Crystal record: Nb2MoB6 (R-3m)

Nb2MoB6 was derived from NbB2 (P6/mmm) by replacing 33.3% of the Nb by Mo in an ordered pattern.

How was it computed?
We optimised the atoms and lattice with plane-wave PBEsol in VASP, keeping the symmetry. For comparison we relaxed it with the machine-learned potential PET-OMAD-S.

Computing times, on virtual CPUs of a shared server
Method | k-points | One run
PBEsol (VASP) | 7×7×7 | not given
r2SCAN (GPAW) | 7×7×7 | 3 min on 2 CPUs
PET-OMAD-S | n/a | under 1 s on 1 CPU
One run is the wall time to compute the 9-atom cell from scratch, at fixed geometry with those k-points, plus any analysis of its bands, orbitals and charges, which differs between methods.

The thermal expansion is from quasi-harmonic theory to first order, for the perfect crystal. Against 85 measured crystals, PBEsol's mean coefficient was typically 8% off in insulators and 12% in metals, mostly too low, and one time in ten a quarter off or more. The phonons were computed in supercells, with k-meshes of their own and a smearing of 0.3 eV. The learned potential's expansion is only a rough guide: typically 10% off PBEsol's, and at times a third or more. A metal's electrons add a small part, which the learned potential leaves out. The heat capacity is that of harmonic phonons and any free electrons at the static lattice, with the work of expansion. Against 97 measured crystals, PBEsol's heat capacity was typically 1.5% off, and one time in ten 5% or more.

Where are the atoms?
The crystal is trigonal, R-3m (No. 166, hexagonal axes), with a = 5.318 Å, c = 9.866 Å. Its sites are B 18g (0, 0.3351, 1/2); Mo 3a (0, 0, 0); Nb 6c (0, 0, 0.338).

What does the calculation predict?
Method | Formation energy (eV/atom) | Volume per atom (Å³) | Mean linear thermal expansion coefficient at 300 K (10⁻⁶/K) | Heat capacity at constant pressure at 300 K (J/(K·mol of atoms))
PBEsol | −0.637 | 8.95 | 8.25 | 17.0
PET-OMAD-S | −0.629 | 8.94 | 9.20 | 17.2

It has no band gap in PBEsol, and the states at the Fermi level are mainly Nb d and Mo d.

What is known of its stability?
At 0 K, PBEsol finds no imaginary vibration at the zone centre. Its PBEsol energy of mixing from NbB2 and MoB2 in the P6/mmm structure is +4 meV/atom.